Crystal record: CuSnS3 (R-3)

CuSnS3 was built from ZnSnO3 (R-3) by replacing O by S, then replacing Zn by Cu.

Our DFT code relaxed the cell in r2SCAN+D3(BJ), with our DFT code's soft PAW datasets, plane waves to 500 eV, Gaussian smearing of 0.1 eV. That geometry also served for HLE17 (VASP). A copy was also relaxed with the hybrid HSE06+D3(BJ) (our DFT code) and rVV10 (our DFT code).

Computing times, on virtual CPUs of a shared AMD EPYC server
Method | k-points | One run
r2SCAN+D3(BJ) (our DFT code) | 6×6×6 | 65 s on 1 CPU
rVV10 (our DFT code) | 6×6×6 | 64 s on 1 CPU
r2SCAN+SOC (our DFT code) | 6×6×6 | 91 s on 2 CPUs
HLE17 (VASP) | 6×6×6 | not given
HSE06+D3(BJ) (our DFT code) | 6×6×6 | 72 s on 6 CPUs
One run is the wall time to compute the 10-atom cell from scratch, at fixed geometry with those k-points, plus any analysis of its bands, orbitals and charges, which differs between methods.

The formation energy's elemental references include the S8 molecule. HSE06+D3(BJ) (our DFT code): In tests on layered crystals, this functional made a layer's own lattice about 1% too small, and put the layers about 3% too close. HSE06+D3(BJ) tends to make a metal's bands too wide and its moments too large, so a GGA is often nearer to measurement. HLE17 is the meta-GGA TPSS with its exchange raised by a quarter and its correlation halved, for band gaps. The density of states is a broadened average over interpolated bands, and can be 20% or more from the value at the Fermi level itself.

Property | Method and value
Formation energy (eV/atom) | r2SCAN+D3(BJ) gives −0.344, HSE06+D3(BJ) gives −0.284, rVV10 gives −0.311
Volume per atom (Å³) | r2SCAN+D3(BJ) gives 20.73, HSE06+D3(BJ) gives 19.77, rVV10 gives 21.67
Bulk modulus (GPa) | rVV10 gives 40
Density of states at E_F (states/eV per atom) | r2SCAN+D3(BJ) gives 0.65, HSE06+D3(BJ) gives 0.47, rVV10 gives 0.76, HLE17 gives 0.76
Shear modulus (GPa) | rVV10 gives 14
Highest phonon at Γ (cm⁻¹) | r2SCAN+D3(BJ) gives 352, HSE06+D3(BJ) gives 358, rVV10 gives 322

It has no band gap in r2SCAN+D3(BJ), and the states at the Fermi level are mainly S p and Cu d. It has none in HSE06+D3(BJ) either.

At 0 K, r2SCAN+D3(BJ) finds no imaginary vibration at the zone centre.

{"space_group": "R-3 (No. 148, hexagonal axes)", "abc_angstrom": [6.223, 6.223, 18.539], "angles": [90, 90, 120], "sites": [["S", "18f", 0.0141, 0.3292, 0.2489], ["Cu", "6c", 0, 0, 0.0761], ["Sn", "6c", 0, 0, 0.3349]]}